Relaxed structures: Y2Sb

Films of Y2Sb with (100) faces were cut to different thicknesses. Each has the bulk's composition, and bare surfaces. The in-plane lattice was held at the bulk's, and all atoms relaxed.

The (100) surface of Y2Sb (P4/nmm), 4.4 Å film, relaxed in r2SCAN:
6
Lattice="4.4822 0 0 0 8.4514 0 0 0 15.2073" pbc="T T F"
Y 2.241 0.069 6.329
Y 0 5.503 6.571
Sb 0 2.349 6.68
Sb 2.241 6.102 8.528
Y 2.241 2.948 8.637
Y 0 8.382 8.878

The (100) surface of Y2Sb (P4/nmm), 4.4 Å film, relaxed in PBEsol:
6
Lattice="4.4144 0 0 0 8.373 0 0 0 15.2073" pbc="T T F"
Y 2.207 0.045 6.339
Y 0 5.414 6.621
Sb 0 2.275 6.676
Sb 2.207 6.098 8.531
Y 2.207 2.959 8.587
Y 0 8.328 8.868

The (100) surface of Y2Sb (P4/nmm), 6.6 Å film, relaxed in r2SCAN:
9
Lattice="4.4822 0 0 0 8.4514 0 0 0 17.4147" pbc="T T F"
Y 2.241 0.125 6.158
Sb 0 2.327 6.502
Y 0 5.418 6.687
Y 0 0.008 8.707
Y 2.241 2.875 8.707
Sb 2.241 6.106 8.707
Y 0 5.418 10.728
Sb 0 2.327 10.913
Y 2.241 0.125 11.257

The (100) surface of Y2Sb (P4/nmm), 6.6 Å film, relaxed in PBEsol:
9
Lattice="4.4144 0 0 0 8.373 0 0 0 17.4147" pbc="T T F"
Y 2.207 0.117 6.187
Sb 0 2.287 6.526
Y 0 5.346 6.745
Y 0 0.014 8.707
Y 2.207 2.88 8.707
Sb 2.207 6.107 8.707
Y 0 5.346 10.669
Sb 0 2.287 10.888
Y 2.207 0.117 11.227

The (100) surface of Y2Sb (P4/nmm), 8.8 Å film, relaxed in r2SCAN:
12
Lattice="4.4822 0 0 0 8.4514 0 0 0 19.622" pbc="T T F"
Y 2.241 0.125 6.152
Sb 0 2.355 6.513
Y 0 5.435 6.64
Y 0 0.001 8.603
Y 2.241 2.92 8.704
Sb 2.241 6.118 8.66
Y 0 5.532 10.918
Sb 0 2.333 10.963
Y 2.241 8.45 11.019
Y 2.241 3.016 12.982
Sb 2.241 6.096 13.109
Y 0 8.327 13.47

The (100) surface of Y2Sb (P4/nmm), 8.8 Å film, relaxed in PBEsol:
12
Lattice="4.4144 0 0 0 8.373 0 0 0 19.622" pbc="T T F"
Y 2.207 0.101 6.233
Sb 0 2.3 6.563
Y 0 5.35 6.721
Y 0 8.347 8.638
Y 2.207 2.902 8.727
Sb 2.207 6.069 8.688
Sb 0 2.304 10.934
Y 0 5.471 10.895
Y 2.207 0.026 10.984
Y 2.207 3.023 12.901
Sb 2.207 6.073 13.059
Y 0 8.272 13.389

The (100) surface of Y2Sb (P4/nmm), 11.0 Å film, relaxed in r2SCAN:
15
Lattice="4.4822 0 0 0 8.4514 0 0 0 21.8294" pbc="T T F"
Y 2.241 0.115 6.154
Sb 0 2.348 6.5
Y 0 5.44 6.579
Y 0 8.426 8.606
Y 2.241 2.928 8.689
Sb 2.241 6.091 8.652
Sb 0 2.341 10.915
Y 0 5.503 10.915
Y 2.241 8.443 10.915
Y 2.241 2.928 13.14
Sb 2.241 6.091 13.177
Y 0 8.426 13.224
Y 0 5.44 15.25
Sb 0 2.348 15.329
Y 2.241 0.115 15.676

The (100) surface of Y2Sb (P4/nmm), 11.0 Å film, relaxed in PBEsol:
15
Lattice="4.4144 0 0 0 8.373 0 0 0 21.8294" pbc="T T F"
Y 2.207 0.113 6.239
Sb 0 2.309 6.562
Y 0 5.362 6.687
Y 2.207 2.922 8.732
Sb 2.207 6.057 8.699
Y 0 8.345 8.653
Y 2.207 0.011 10.915
Sb 0 2.317 10.915
Y 0 5.449 10.915
Y 2.207 2.922 13.098
Sb 2.207 6.057 13.13
Y 0 8.345 13.176
Y 0 5.362 15.142
Sb 0 2.309 15.267
Y 2.207 0.113 15.591
